Relaxed structures: In4TeSe2S

In In4TeSe2S, one Se atom in 8 (site 2 of 2) was replaced by Cl, Br or Sb. All runs used one cell of 32 atoms, in which the atoms and the lattice relaxed.

In4TeSe2S (P3m1), relaxed in PBE+D3(BJ) (VASP):
{"group": "P3m1", "cell": {"a": 4.073, "c": 16.652}, "sites": [["In", "1a", 0, 0, 0.4108], ["In", "1a", 0, 0, 0.5778], ["In", "1b", "1/3", "2/3", 0.0832], ["In", "1b", "1/3", "2/3", 0.9151], ["S", "1a", 0, 0, 0.8503], ["Se", "1a", 0, 0, 0.1588], ["Se", "1c", "2/3", "1/3", 0.3345], ["Te", "1c", "2/3", "1/3", 0.6696]]}

Cl substituting for Se (site 2 of 2) in In4TeSe2S (P3m1), 1 in 8, spin-polarized, relaxed in PBE+D3(BJ) (VASP):
{"group": "P3m1", "cell": {"a": 8.175, "c": 16.598}, "sites": [["Cl", "1a", 0, 0, 0.343], ["In", "1b", "1/3", "2/3", 0.0837], ["In", "1b", "1/3", "2/3", 0.9144], ["In", "1c", "2/3", "1/3", 0.4089], ["In", "1c", "2/3", "1/3", 0.5773], ["In", "3d", 0.1707, 0.3414, 0.5798], ["In", "3d", 0.1766, 0.3531, 0.4121], ["In", "3d", 0.3323, 0.1661, 0.0827], ["In", "3d", 0.3325, 0.1663, 0.9139], ["S", "1c", "2/3", "1/3", 0.8503], ["S", "3d", 0.167, 0.3339, 0.8493], ["Se", "1c", "2/3", "1/3", 0.1575], ["Se", "3d", 0.0002, 0.5001, 0.3308], ["Se", "3d", 0.1662, 0.3324, 0.1589], ["Te", "1a", 0, 0, 0.6656], ["Te", "3d", 0.5019, 0.0038, 0.6724]]}

Br substituting for Se (site 2 of 2) in In4TeSe2S (P3m1), 1 in 8, spin-polarized, relaxed in PBE+D3(BJ) (VASP):
{"group": "P3m1", "cell": {"a": 8.184, "c": 16.645}, "sites": [["Br", "1a", 0, 0, 0.3386], ["In", "1b", "1/3", "2/3", 0.0825], ["In", "1b", "1/3", "2/3", 0.9139], ["In", "1c", "2/3", "1/3", 0.4095], ["In", "1c", "2/3", "1/3", 0.577], ["In", "3d", 0.1676, 0.3353, 0.5817], ["In", "3d", 0.1806, 0.3613, 0.4135], ["In", "3d", 0.3334, 0.1667, 0.0821], ["In", "3d", 0.3334, 0.1667, 0.9137], ["S", "1c", "2/3", "1/3", 0.8494], ["S", "3d", 0.1669, 0.3338, 0.8496], ["Se", "1c", "2/3", "1/3", 0.1577], ["Se", "3d", 0.1665, 0.333, 0.1576], ["Se", "3d", 0.5019, 0.0038, 0.33], ["Te", "1a", 0, 0, 0.6714], ["Te", "3d", 0.5025, 0.0049, 0.6719]]}

Sb substituting for Se (site 2 of 2) in In4TeSe2S (P3m1), 1 in 8, spin-polarized, relaxed in PBE+D3(BJ) (VASP):
{"group": "P3m1", "cell": {"a": 8.241, "c": 16.395}, "sites": [["In", "1b", "1/3", "2/3", 0.0842], ["In", "1b", "1/3", "2/3", 0.9126], ["In", "1c", "2/3", "1/3", 0.4098], ["In", "1c", "2/3", "1/3", 0.5801], ["In", "3d", 0.1636, 0.3272, 0.4092], ["In", "3d", 0.1681, 0.3363, 0.5795], ["In", "3d", 0.3337, 0.1669, 0.9133], ["In", "3d", 0.3351, 0.1675, 0.0845], ["S", "1c", "2/3", "1/3", 0.8493], ["S", "3d", 0.1663, 0.3327, 0.8496], ["Sb", "1a", 0, 0, 0.3179], ["Se", "1c", "2/3", "1/3", 0.1609], ["Se", "3d", 0.0016, 0.5008, 0.3379], ["Se", "3d", 0.1663, 0.3326, 0.159], ["Te", "1a", 0, 0, 0.6694], ["Te", "3d", 0.5002, 0.0004, 0.6723]]}
